Relaxed structures: GaAl2N3

Biaxial strain was applied to GaAl2N3 in the (0001) plane. Positive strain is tensile. The atoms and the rest of the lattice relaxed, so that the only stress is the imposed one.

GaAl2N3 (P3m1), -0.5% biaxial strain in the (0001) plane, relaxed in PBE (VASP):
{"group": "P3m1", "cell": {"a": 3.142, "c": 15.332}, "sites": [["Al", "1b", "1/3", "2/3", 0.6716], ["Al", "1b", "1/3", "2/3", 0.9986], ["Al", "1c", "2/3", "1/3", 0.1619], ["Al", "1c", "2/3", "1/3", 0.8351], ["Ga", "1b", "1/3", "2/3", 0.3308], ["Ga", "1c", "2/3", "1/3", 0.5037], ["N", "1b", "1/3", "2/3", 0.1231], ["N", "1b", "1/3", "2/3", 0.4598], ["N", "1b", "1/3", "2/3", 0.7961], ["N", "1c", "2/3", "1/3", 0.2864], ["N", "1c", "2/3", "1/3", 0.6333], ["N", "1c", "2/3", "1/3", 0.9596]]}

GaAl2N3 (P3m1), +0.5% biaxial strain in the (0001) plane, relaxed in PBE (VASP):
{"group": "P3m1", "cell": {"a": 3.173, "c": 15.255}, "sites": [["Al", "1b", "1/3", "2/3", 0.6713], ["Al", "1b", "1/3", "2/3", 0.9982], ["Al", "1c", "2/3", "1/3", 0.1614], ["Al", "1c", "2/3", "1/3", 0.8348], ["Ga", "1b", "1/3", "2/3", 0.3302], ["Ga", "1c", "2/3", "1/3", 0.5032], ["N", "1b", "1/3", "2/3", 0.1234], ["N", "1b", "1/3", "2/3", 0.4603], ["N", "1b", "1/3", "2/3", 0.7966], ["N", "1c", "2/3", "1/3", 0.2868], ["N", "1c", "2/3", "1/3", 0.6338], ["N", "1c", "2/3", "1/3", 0.96]]}

GaAl2N3 (P3m1), +1% biaxial strain in the (0001) plane, relaxed in PBE (VASP):
{"group": "P3m1", "cell": {"a": 3.189, "c": 15.216}, "sites": [["Al", "1b", "1/3", "2/3", 0.6711], ["Al", "1b", "1/3", "2/3", 0.998], ["Al", "1c", "2/3", "1/3", 0.1612], ["Al", "1c", "2/3", "1/3", 0.8346], ["Ga", "1b", "1/3", "2/3", 0.33], ["Ga", "1c", "2/3", "1/3", 0.503], ["N", "1b", "1/3", "2/3", 0.1236], ["N", "1b", "1/3", "2/3", 0.4605], ["N", "1b", "1/3", "2/3", 0.7968], ["N", "1c", "2/3", "1/3", 0.287], ["N", "1c", "2/3", "1/3", 0.634], ["N", "1c", "2/3", "1/3", 0.9602]]}

GaAl2N3 (P3m1), +1% biaxial strain in the (0001) plane, other dimensions held, relaxed in PBE (VASP):
{"group": "P3m1", "cell": {"a": 3.189, "c": 15.296}, "sites": [["Al", "1b", "1/3", "2/3", 0.6712], ["Al", "1b", "1/3", "2/3", 0.9981], ["Al", "1c", "2/3", "1/3", 0.1614], ["Al", "1c", "2/3", "1/3", 0.8347], ["Ga", "1b", "1/3", "2/3", 0.3301], ["Ga", "1c", "2/3", "1/3", 0.5031], ["N", "1b", "1/3", "2/3", 0.1235], ["N", "1b", "1/3", "2/3", 0.4603], ["N", "1b", "1/3", "2/3", 0.7966], ["N", "1c", "2/3", "1/3", 0.2868], ["N", "1c", "2/3", "1/3", 0.6338], ["N", "1c", "2/3", "1/3", 0.9601]]}
